Crystal record: Ni3Fe2Co2 (Imm2)

This crystal was built from Mn3Fe2Co2 (Cm; itself made from Fe by substitution) by replacing Mn by Ni.

Method
Structure relaxed by PBEsol in the program VASP. Also run on that structure: r2SCAN (VASP). Relaxed separately: the machine-learned potential PET-OMat-S.

Computing times, on virtual CPUs of a shared AMD EPYC server
Method | k-points | One run
PBEsol (VASP) | 15×9×9 | not given
r2SCAN (VASP) | 15×9×9 | not given
PET-OMat-S | n/a | under 1 s on 1 CPU
PBEsol+DMFT (w2dynamics) | 14×14×14 | 33 min on 16 CPUs
One run is the wall time to compute the 7-atom cell from scratch, at fixed geometry with those k-points, plus any analysis of its bands, orbitals and charges, which differs between methods. DMFT's k-points and times are for primitive cells, which can have fewer atoms, and one run covers its bands and all the iterations of its loop.

The cell's proportions changed by 40% as it relaxed. The density of states is a broadened average over interpolated bands, and can be 20% or more from the value at the Fermi level itself. The spins were started parallel, and another order may lie lower.

Properties
Property | Method and value
Formation energy (eV/atom) | PBEsol gives −0.018, PET-OMat-S gives −0.025
Spin moment per atom (μB) | PBEsol gives 1.45, r2SCAN gives 1.59
Volume per atom (Å³) | PBEsol gives 10.61, PET-OMat-S gives 11.05
Bulk modulus (GPa) | PET-OMat-S gives 173
Density of states at E_F (states/eV per atom) | PBEsol gives 0.92, r2SCAN gives 0.76

It has no band gap in PBEsol, and the states at the Fermi level are mainly Ni d, Co d and Fe d. Dynamical mean-field theory (PBEsol+DMFT in w2dynamics; U = 7.3 eV and J = 0.88 eV on Co d; U = 6.6 eV and J = 0.82 eV on Fe d; U = 8.5 eV and J = 0.93 eV on Ni d) describes the paramagnet at 600 K. Such results depend on U and J. The paramagnet is a bad metal, in which d electrons of Fe scatter too strongly to form quasiparticles, so it has no mass enhancement. It has unscreened d moments of up to 2.2 μB.

Stability
At 0 K, PET-OMat-S finds no imaginary vibration in a supercell of 56 atoms.

Structure
{"space_group": "Imm2 (No. 44)", "abc_angstrom": [2.462, 3.484, 17.322], "angles": [90, 90, 90], "sites": [["Ni", "2a", 0, 0, 0.1426], ["Ni", "2a", 0, 0, 0.2863], ["Ni", "2a", 0, 0, 0.8583], ["Fe", "2a", 0, 0, 0.5696], ["Fe", "2a", 0, 0, 0.7156], ["Co", "2a", 0, 0, 0.9984], ["Co", "2a", 0, 0, 0.4292]]}